Crystal record: SbRuO3 (R3m)

This crystal was built from BiRuO3 (R3m; itself made from BiFeO3 by substitution) by replacing Bi by La, then replacing La by Sb.

Method
We optimised the atoms and lattice with plane-wave LDA in Quantum ESPRESSO, keeping the symmetry. For comparison we relaxed it with the machine-learned potential PET-OMat-S.

Computing times, on virtual CPUs of a shared server
Method | k-points | One run
LDA (Quantum ESPRESSO) | 9×9×9 | 81 s on 2 CPUs
LAK (VASP) | 9×9×9 | not given
PET-OMat-S | n/a | under 1 s on 1 CPU
One run is the wall time to compute the 5-atom cell from scratch, at fixed geometry with those k-points, plus any analysis of its bands, orbitals and charges, which differs between methods.

A machine-learned potential finds that this structure, once disturbed, distorts and gains at least 54 meV per atom. The density of states is a broadened average over interpolated bands, and can be 20% or more from the value at the Fermi level itself.

Structure
Trigonal, R3m (No. 160, hexagonal axes), with a = 5.671 Å, c = 6.678 Å
O 9b (0.3658, 0.1829, 0.081)
Ru 3a (0, 0, 0.954)
Sb 3a (0, 0, 0.529)

Properties
Property | Method and value
Formation energy (eV/atom) | LDA gives −1.125
Volume per atom (Å³) | LDA gives 12.40, PET-OMat-S gives 13.59
Bulk modulus (GPa) | PET-OMat-S gives 94
Density of states at E_F (states/eV per atom) | LDA gives 0.59

It has no band gap in LDA, and the states at the Fermi level are mainly Ru d and O p.

Stability
At 0 K, PET-OMat-S finds it unstable, with imaginary vibration in a supercell of 40 atoms (down to 160i cm⁻¹).